Relaxed structures: Sr2HfZrO6

In Sr2HfZrO6, every Zr atom was replaced by Ti or Sn. Each began in the structure of Sr2HfZrO6, and the atoms and the lattice relaxed within its symmetry.

Sr2HfTiO6 (I4/m), held on the lattice of Sr2HfZrO6, relaxed in PBE (VASP):
{"group": "I4/m", "cell": {"a": 5.797, "c": 8.364}, "sites": [["Hf", "2a", 0, 0, 0], ["O", "4e", 0, 0, 0.2546], ["O", "8h", 0.2117, 0.2763, 0.5], ["Sr", "4d", 0, 0.5, 0.25], ["Ti", "2b", 0, 0, 0.5]]}
